Relaxed structures: Sb2Se2Te

In strained Sb2Se2Te, one Te atom in 7 was replaced by Cl or Br. All runs used one cell of 35 atoms, in which the atoms and the lattice normal to the strained plane relaxed.

Sb2Se2Te (R3m), under +2% of biaxial strain in the (0001) plane, relaxed in PBE+D3(BJ) (VASP):
{"group": "R3m", "cell": {"a": 4.189, "c": 28.01}, "sites": [["Sb", "3a", 0, 0, 0.4012], ["Sb", "3a", 0, 0, 0.6074], ["Se", "3a", 0, 0, 0.0031], ["Se", "3a", 0, 0, 0.2206], ["Te", "3a", 0, 0, 0.7969]]}

Cl substituting for Te in Sb2Se2Te (R3m), under +2% of biaxial strain in the (0001) plane, 1 in 7, relaxed in PBE+D3(BJ) (VASP):
{"group": "R3", "cell": {"a": 11.083, "c": 27.917}, "sites": [["Cl", "3a", 0, 0, 0.6432], ["Sb", "3a", 0, 0, 0.2608], ["Sb", "3a", 0, 0, 0.4656], ["Sb", "9b", 0.0457, 0.2372, 0.9265], ["Sb", "9b", 0.0485, 0.2421, 0.1297], ["Sb", "9b", 0.1361, 0.7161, 0.2549], ["Sb", "9b", 0.146, 0.7152, 0.4649], ["Se", "3a", 0, 0, 0.0788], ["Se", "3a", 0, 0, 0.8601], ["Se", "9b", 0.0473, 0.236, 0.7447], ["Se", "9b", 0.0483, 0.2388, 0.5268], ["Se", "9b", 0.1338, 0.7057, 0.8634], ["Se", "9b", 0.1448, 0.719, 0.0785], ["Te", "9b", 0.0495, 0.2398, 0.3213], ["Te", "9b", 0.1416, 0.7132, 0.6543]]}

Br substituting for Te in Sb2Se2Te (R3m), under +2% of biaxial strain in the (0001) plane, 1 in 7, relaxed in PBE+D3(BJ) (VASP):
{"group": "R3", "cell": {"a": 11.083, "c": 27.992}, "sites": [["Br", "3a", 0, 0, 0.648], ["Sb", "3a", 0, 0, 0.2603], ["Sb", "3a", 0, 0, 0.4656], ["Sb", "9b", 0.0451, 0.237, 0.9262], ["Sb", "9b", 0.0491, 0.242, 0.1297], ["Sb", "9b", 0.1339, 0.7163, 0.2544], ["Sb", "9b", 0.1459, 0.7157, 0.465], ["Se", "3a", 0, 0, 0.0788], ["Se", "3a", 0, 0, 0.8601], ["Se", "9b", 0.0477, 0.2378, 0.7452], ["Se", "9b", 0.0483, 0.2386, 0.5268], ["Se", "9b", 0.1361, 0.7087, 0.863], ["Se", "9b", 0.1446, 0.718, 0.0786], ["Te", "9b", 0.0493, 0.2392, 0.3208], ["Te", "9b", 0.1412, 0.7124, 0.654]]}
